Relaxed structures: PtNi3GeSi3

In PtNi3GeSi3, every Ni atom was replaced by Ru, Pd or Ir. Each began in the structure of PtNi3GeSi3, and the atoms and the lattice relaxed within its symmetry.

PtIr3GeSi3 (Pm), relaxed in PBE:
{"group": "Pm", "cell": {"a": 5.548, "b": 3.486, "c": 6.236, "beta": 90.28}, "sites": [["Ge", "1a", 0.1874, 0, 0.5718], ["Ir", "1a", 0.4993, 0, 0.2886], ["Ir", "1a", 0.9944, 0, 0.2036], ["Ir", "1b", 0.5109, 0.5, 0.7061], ["Pt", "1b", 0.0018, 0.5, 0.8089], ["Si", "1a", 0.6737, 0, 0.9297], ["Si", "1b", 0.3244, 0.5, 0.0743], ["Si", "1b", 0.808, 0.5, 0.417]]}

PtRu3GeSi3 (Pm), held on the lattice of PtNi3GeSi3, relaxed in PBE:
{"group": "Pm", "cell": {"a": 5.307, "b": 3.475, "c": 5.826, "beta": 90.34}, "sites": [["Ge", "1a", 0.1759, 0, 0.5775], ["Pt", "1b", 0.9821, 0.5, 0.8126], ["Ru", "1a", 0.0152, 0, 0.1903], ["Ru", "1a", 0.5203, 0, 0.3079], ["Ru", "1b", 0.4904, 0.5, 0.6938], ["Si", "1a", 0.6615, 0, 0.9261], ["Si", "1b", 0.3344, 0.5, 0.0848], ["Si", "1b", 0.8203, 0.5, 0.407]]}
